Relaxed structures: W3GeSi5

In W3GeSi5, one W atom in 9 (next to 1 Ge and 9 Si) was replaced by V, Zr or Mo. All runs used one cell of 27 atoms, in which the atoms and the lattice relaxed.

V substituting for W (next to 1 Ge and 9 Si) in W3GeSi5 (Fmm2), 1 in 9, relaxed in r2SCAN:
27
Lattice="0 0.0018 -7.8634 0 6.8332 -3.9333 6.8342 0.0009 -3.9317" pbc="T T T"
Si 4.58 2.277 -11.767
Si 2.274 4.559 -11.78
W 2.277 2.294 -10.472
W 0 4.544 -10.473
W 4.553 4.547 -10.473
W 2.283 6.83 -10.491
Si 0 2.312 -9.171
Si 4.585 2.307 -9.204
Si 2.275 4.525 -9.19
Ge 0 0.037 -7.855
Ge 4.559 0.004 -7.871
Si 2.254 2.276 -7.836
Si 0 4.536 -7.834
Si 4.56 4.558 -7.849
W 4.551 6.829 -6.559
V 0 2.29 -6.542
W 4.557 2.293 -6.54
W 2.281 4.546 -6.541
Si 0 0.025 -5.268
Si 4.56 0.004 -5.256
Si 2.25 2.306 -5.273
Si 0 4.5 -5.271
Si 4.559 4.524 -5.258
Ge 2.276 0.003 -3.939
Si 0 2.272 -3.941
W 0 0.001 -2.625
Si 2.274 0.003 -1.325

V substituting for W (next to 1 Ge and 9 Si) in W3GeSi5 (Fmm2), 1 in 9, relaxed in PBEsol:
27
Lattice="0 0.0019 -7.8721 0 6.8119 -3.9377 6.813 0.001 -3.936" pbc="T T T"
Si 4.565 2.269 -11.783
Si 2.267 4.545 -11.796
W 2.27 2.287 -10.484
W 0 4.53 -10.484
W 4.54 4.532 -10.484
W 2.275 6.809 -10.503
Si 0 2.303 -9.177
Si 4.57 2.298 -9.212
Si 2.269 4.513 -9.197
Ge 0 0.036 -7.865
Ge 4.544 0.004 -7.881
Si 4.546 4.544 -7.86
Si 2.248 2.268 -7.847
Si 0 4.523 -7.845
W 4.538 6.808 -6.567
V 0 2.283 -6.549
W 4.543 2.286 -6.548
W 2.273 4.531 -6.548
Si 0 0.025 -5.273
Si 4.546 0.004 -5.261
Si 2.243 2.297 -5.276
Si 0 4.489 -5.275
Si 4.544 4.512 -5.261
Ge 2.269 0.003 -3.945
Si 0 2.265 -3.949
W 0 0.001 -2.628
Si 2.267 0.003 -1.325

Zr substituting for W (next to 1 Ge and 9 Si) in W3GeSi5 (Fmm2), 1 in 9, relaxed in r2SCAN:
27
Lattice="0 0.0003 -7.9476 0 6.8927 -3.9741 6.894 0.0002 -3.9738" pbc="T T T"
Si 2.295 4.598 -11.9
W 2.304 2.314 -10.584
W 0 4.588 -10.584
W 4.589 4.589 -10.583
W 2.311 6.881 -10.602
Si 4.548 2.33 -9.277
Si 2.294 4.563 -9.291
Si 0 6.838 -9.275
Ge 4.601 0.004 -7.952
Si 2.349 2.292 -7.943
Si 0 4.645 -7.941
Si 4.599 4.597 -7.927
Zr 0 2.299 -6.616
W 4.59 2.314 -6.611
W 2.305 4.589 -6.609
W 0 6.885 -6.626
W 4.583 6.881 -6.628
Si 4.599 0.003 -5.318
Si 2.346 2.329 -5.303
Si 0 4.62 -5.3
Si 4.6 4.562 -5.318
Ge 2.293 0.004 -3.979
Si 4.545 2.292 -3.969
Ge 0 6.861 -3.988
Si 0 2.293 -3.932
Si 0 2.329 -1.37
Si 2.295 0.003 -1.344

Zr substituting for W (next to 1 Ge and 9 Si) in W3GeSi5 (Fmm2), 1 in 9, relaxed in PBEsol:
27
Lattice="0 0.0002 -7.9544 0 6.8663 -3.9773 6.8676 0.0001 -3.9772" pbc="T T T"
Si 2.286 4.58 -11.914
W 2.296 2.305 -10.594
W 0 4.572 -10.593
W 4.571 4.572 -10.592
W 2.301 6.855 -10.611
Si 4.537 2.318 -9.282
Si 2.285 4.547 -9.296
Si 0 6.818 -9.282
Ge 4.583 0.004 -7.961
Si 2.334 2.283 -7.952
Si 0 4.621 -7.95
Si 4.582 4.58 -7.937
Zr 0 2.29 -6.622
W 4.571 2.304 -6.616
W 2.296 4.571 -6.615
W 0 6.858 -6.632
W 4.566 6.855 -6.634
Si 4.582 0.003 -5.32
Si 2.331 2.318 -5.305
Si 4.583 4.547 -5.319
Si 0 4.598 -5.302
Ge 2.285 0.004 -3.984
Si 4.534 2.283 -3.975
Ge 0 6.84 -3.992
Si 0 2.284 -3.941
Si 0 2.318 -1.365
Si 2.285 0.003 -1.343

Mo substituting for W (next to 1 Ge and 9 Si) in W3GeSi5 (Fmm2), 1 in 9, relaxed in r2SCAN:
27
Lattice="0 0.0006 -7.8652 0 6.8528 -3.9331 6.8531 0.0003 -3.9326" pbc="T T T"
Si 4.569 2.281 -11.777
Si 2.283 4.573 -11.778
W 2.283 2.299 -10.474
W 0 4.554 -10.474
W 4.57 4.554 -10.474
Si 4.57 2.314 -9.197
Si 2.284 4.539 -9.195
Ge 4.569 0.001 -7.869
Si 2.284 2.281 -7.844
Si 0 4.572 -7.844
Si 4.57 4.573 -7.845
W 2.284 0.001 -6.56
Mo 0 2.299 -6.541
W 4.571 2.299 -6.541
W 2.284 4.554 -6.541
Si 0 0.001 -5.264
Si 4.57 0.001 -5.263
Si 2.283 2.314 -5.264
Si 0 4.537 -5.265
Si 4.569 4.538 -5.263
Ge 2.284 0.001 -3.936
Si 0 2.28 -3.912
W 0 0.002 -2.628
W 4.57 0.001 -2.627
Si 2.283 0.001 -1.33
Si 0 2.314 -1.332
Ge 0 0.004 -0.002

Mo substituting for W (next to 1 Ge and 9 Si) in W3GeSi5 (Fmm2), 1 in 9, relaxed in PBEsol:
27
Lattice="0 0.0006 -7.8737 0 6.8302 -3.9373 6.8305 0.0003 -3.9368" pbc="T T T"
Si 4.555 2.273 -11.792
Si 2.276 4.558 -11.793
W 2.275 2.291 -10.485
W 0 4.539 -10.485
W 4.555 4.539 -10.485
Si 4.556 2.305 -9.204
Si 2.276 4.526 -9.202
Ge 4.554 0.001 -7.879
Si 2.276 2.273 -7.855
Si 0 4.556 -7.855
Si 4.555 4.558 -7.856
W 2.276 0.001 -6.567
Mo 0 2.291 -6.548
W 4.556 2.291 -6.548
W 2.276 4.539 -6.548
Si 0 0.002 -5.268
Si 4.555 0.001 -5.267
Si 2.274 2.304 -5.267
Si 0 4.523 -5.267
Si 4.554 4.525 -5.265
Ge 2.277 0.001 -3.942
Si 0 2.272 -3.92
W 0 0.002 -2.631
W 4.554 0.001 -2.631
Si 2.276 0.001 -1.33
Si 0 2.305 -1.329
Ge 0 0.004 -0.004
